Relaxed structures: Ti10Ge3Si3

In Ti10Ge3Si3, one Si atom in 6 (site 2 of 2) was replaced by Ga, As or Sb. All runs used one cell of 32 atoms, in which the atoms and the lattice relaxed.

Ti10Ge3Si3 (Amm2), relaxed in r2SCAN:
{"group": "Amm2", "cell": {"a": 5.155, "b": 12.983, "c": 7.497}, "sites": [["Ge", "2b", 0.5, 0, 0.3893], ["Ge", "4d", 0, 0.1952, 0.1956], ["Si", "2a", 0, 0, 0.6087], ["Si", "4e", 0.5, 0.1952, 0.8051], ["Ti", "2a", 0, 0, 0.253], ["Ti", "2b", 0.5, 0, 0.7508], ["Ti", "4d", 0, 0.1239, 0.8724], ["Ti", "4e", 0.5, 0.127, 0.1232], ["Ti", "8f", 0.2512, 0.1667, 0.5013]]}

Ti10Ge3Si3 (Amm2), relaxed in PBEsol:
{"group": "Amm2", "cell": {"a": 5.109, "b": 12.903, "c": 7.45}, "sites": [["Ge", "2b", 0.5, 0, 0.3901], ["Ge", "4d", 0, 0.1955, 0.1959], ["Si", "2a", 0, 0, 0.6081], ["Si", "4e", 0.5, 0.1955, 0.8048], ["Ti", "2a", 0, 0, 0.2518], ["Ti", "2b", 0.5, 0, 0.7516], ["Ti", "4d", 0, 0.1236, 0.8731], ["Ti", "4e", 0.5, 0.1264, 0.123], ["Ti", "8f", 0.2511, 0.1667, 0.5012]]}

Ga substituting for Si (site 2 of 2) in Ti10Ge3Si3 (Amm2), 1 in 6, relaxed in r2SCAN:
{"group": "Imm2", "cell": {"a": 10.337, "b": 13.003, "c": 7.505}, "sites": [["Ga", "2a", 0, 0, 0.3924], ["Ge", "4c", 0.2486, 0, 0.61], ["Ge", "4d", 0, 0.1952, 0.8035], ["Ge", "4d", 0, 0.3048, 0.3046], ["Si", "2b", 0, 0.5, 0.8913], ["Si", "8e", 0.249, 0.1946, 0.1952], ["Ti", "2a", 0, 0, 0.7532], ["Ti", "2b", 0, 0.5, 0.247], ["Ti", "4c", 0.2461, 0.5, 0.7469], ["Ti", "4d", 0, 0.125, 0.1248], ["Ti", "4d", 0, 0.3762, 0.6276], ["Ti", "8e", 0.1251, 0.3334, 0.9985], ["Ti", "8e", 0.1268, 0.1686, 0.5002], ["Ti", "8e", 0.2496, 0.3729, 0.3765]]}

Ga substituting for Si (site 2 of 2) in Ti10Ge3Si3 (Amm2), 1 in 6, relaxed in PBEsol:
{"group": "Imm2", "cell": {"a": 10.245, "b": 12.924, "c": 7.458}, "sites": [["Ga", "2a", 0, 0, 0.393], ["Ge", "4c", 0.2487, 0, 0.6092], ["Ge", "4d", 0, 0.1956, 0.8032], ["Ge", "4d", 0, 0.3045, 0.3042], ["Si", "2b", 0, 0.5, 0.892], ["Si", "8e", 0.2491, 0.1949, 0.1955], ["Ti", "2a", 0, 0, 0.7547], ["Ti", "2b", 0, 0.5, 0.2483], ["Ti", "4c", 0.2462, 0.5, 0.7462], ["Ti", "4d", 0, 0.1247, 0.1243], ["Ti", "4d", 0, 0.3765, 0.627], ["Ti", "8e", 0.1252, 0.3334, 0.9986], ["Ti", "8e", 0.1266, 0.1685, 0.5002], ["Ti", "8e", 0.2496, 0.3734, 0.3767]]}

As substituting for Si (site 2 of 2) in Ti10Ge3Si3 (Amm2), 1 in 6, relaxed in r2SCAN:
{"group": "Imm2", "cell": {"a": 10.312, "b": 12.993, "c": 7.503}, "sites": [["As", "2a", 0, 0, 0.3862], ["Ge", "4c", 0.2464, 0.5, 0.1134], ["Ge", "4d", 0, 0.1956, 0.8028], ["Ge", "4d", 0, 0.3048, 0.3049], ["Si", "2b", 0, 0.5, 0.8923], ["Si", "8e", 0.2499, 0.3048, 0.6949], ["Ti", "2a", 0, 0, 0.7481], ["Ti", "2b", 0, 0.5, 0.2486], ["Ti", "4c", 0.2471, 0.5, 0.7505], ["Ti", "4d", 0, 0.1266, 0.1246], ["Ti", "4d", 0, 0.3765, 0.6277], ["Ti", "8e", 0.1256, 0.3331, 0.9985], ["Ti", "8e", 0.1262, 0.1665, 0.4989], ["Ti", "8e", 0.2493, 0.1274, 0.877]]}

As substituting for Si (site 2 of 2) in Ti10Ge3Si3 (Amm2), 1 in 6, relaxed in PBEsol:
{"group": "Imm2", "cell": {"a": 10.221, "b": 12.91, "c": 7.456}, "sites": [["As", "2a", 0, 0, 0.6127], ["Ge", "4c", 0.2467, 0.5, 0.8875], ["Ge", "4d", 0, 0.1959, 0.1973], ["Ge", "4d", 0, 0.3044, 0.6954], ["Si", "2b", 0, 0.5, 0.1072], ["Si", "8e", 0.2498, 0.3044, 0.3048], ["Ti", "2a", 0, 0, 0.2517], ["Ti", "2b", 0, 0.5, 0.7503], ["Ti", "4c", 0.2478, 0.5, 0.2501], ["Ti", "4d", 0, 0.1258, 0.8757], ["Ti", "4d", 0, 0.3768, 0.373], ["Ti", "8e", 0.1256, 0.3331, 0.0013], ["Ti", "8e", 0.1261, 0.1664, 0.5012], ["Ti", "8e", 0.2493, 0.1268, 0.1227]]}

Sb substituting for Si (site 2 of 2) in Ti10Ge3Si3 (Amm2), 1 in 6, relaxed in r2SCAN:
{"group": "Imm2", "cell": {"a": 10.363, "b": 13.099, "c": 7.529}, "sites": [["Ge", "4c", 0.2484, 0.5, 0.8872], ["Ge", "4d", 0, 0.1969, 0.1992], ["Ge", "4d", 0, 0.3063, 0.6945], ["Sb", "2a", 0, 0, 0.6117], ["Si", "2b", 0, 0.5, 0.1076], ["Si", "8e", 0.2491, 0.1943, 0.8049], ["Ti", "2a", 0, 0, 0.2372], ["Ti", "2b", 0, 0.5, 0.7519], ["Ti", "4c", 0.2407, 0.5, 0.2531], ["Ti", "4d", 0, 0.1325, 0.8811], ["Ti", "4d", 0, 0.377, 0.3721], ["Ti", "8e", 0.1249, 0.3336, 0.0015], ["Ti", "8e", 0.1284, 0.1712, 0.4986], ["Ti", "8e", 0.2491, 0.1285, 0.1243]]}

Sb substituting for Si (site 2 of 2) in Ti10Ge3Si3 (Amm2), 1 in 6, relaxed in PBEsol:
{"group": "Imm2", "cell": {"a": 10.272, "b": 13.015, "c": 7.481}, "sites": [["Ge", "4c", 0.2484, 0.5, 0.112], ["Ge", "4d", 0, 0.1972, 0.8006], ["Ge", "4d", 0, 0.3058, 0.3051], ["Sb", "2a", 0, 0, 0.3893], ["Si", "2b", 0, 0.5, 0.893], ["Si", "8e", 0.2491, 0.1946, 0.1954], ["Ti", "2a", 0, 0, 0.7636], ["Ti", "2b", 0, 0.5, 0.2496], ["Ti", "4c", 0.2412, 0.5, 0.746], ["Ti", "4d", 0, 0.1317, 0.1185], ["Ti", "4d", 0, 0.3772, 0.6272], ["Ti", "8e", 0.1249, 0.3336, 0.9986], ["Ti", "8e", 0.1284, 0.1711, 0.5015], ["Ti", "8e", 0.2492, 0.128, 0.8759]]}
